Computed properties of MnFeNi6B4 (Amm2)

MnFeNi6B4 was derived from MnNi3B2 (Fmm2; itself made from Ni2B by substitution) by replacing 50% of the Mn by Fe in an ordered pattern.

PBE: plane-wave DFT (VASP), gave the structure
PET-OMat-S: machine-learned potential, relaxed for itself

Computing times, on virtual CPUs of a shared server
Method | k-points | One run
PBE (VASP) | 8×7×7 | 3.6 min on 8 CPUs
PET-OMat-S | n/a | under 1 s on 1 CPU
One run is the wall time to compute the 12-atom cell from scratch, at fixed geometry with those k-points, plus any analysis of its bands, orbitals and charges, which differs between methods.

The density of states is a broadened average over interpolated bands, and can be 20% or more from the value at the Fermi level itself. The formation energy's elemental references include antiferromagnetic fcc Mn. Bulk MnFeNi6B4 was computed with parallel spins. At its relaxed geometry under PBE, one antiparallel start ends about 15 meV per magnetic atom higher, and no other order was tried.

The crystal is orthorhombic (Amm2). Its primitive cell in extended XYZ format, in Å:
12
Lattice="4.2376 0 0 0 3.5941 -3.5307 0 3.5941 3.5307" pbc="T T T"
B 3.147 1.838 1.762
B 1.091 5.35 1.762
B 1.091 1.838 1.762
B 3.147 5.35 1.762
Fe 2.119 3.594 2.347
Mn 0 3.594 -1.164
Ni 2.119 2.39 -0.023
Ni 0 5.972 0.018
Ni 2.119 3.594 -2.358
Ni 0 3.594 1.198
Ni 2.119 4.799 -0.023
Ni 0 1.216 0.018

At 0 K, PET-OMat-S finds no imaginary vibration at the zone centre.

Property | Method and value
Formation energy (eV/atom) | PBE gives −0.255, PET-OMat-S gives −0.256
Spin moment per atom (μB) | PBE gives 0.41
Volume per atom (Å³) | PBE gives 8.96, PET-OMat-S gives 8.89
Bulk modulus (GPa) | PET-OMat-S gives 217
Density of states within 0.4 eV of E_F (states/eV per atom) | PBE gives 0.74

It has no band gap in PBE.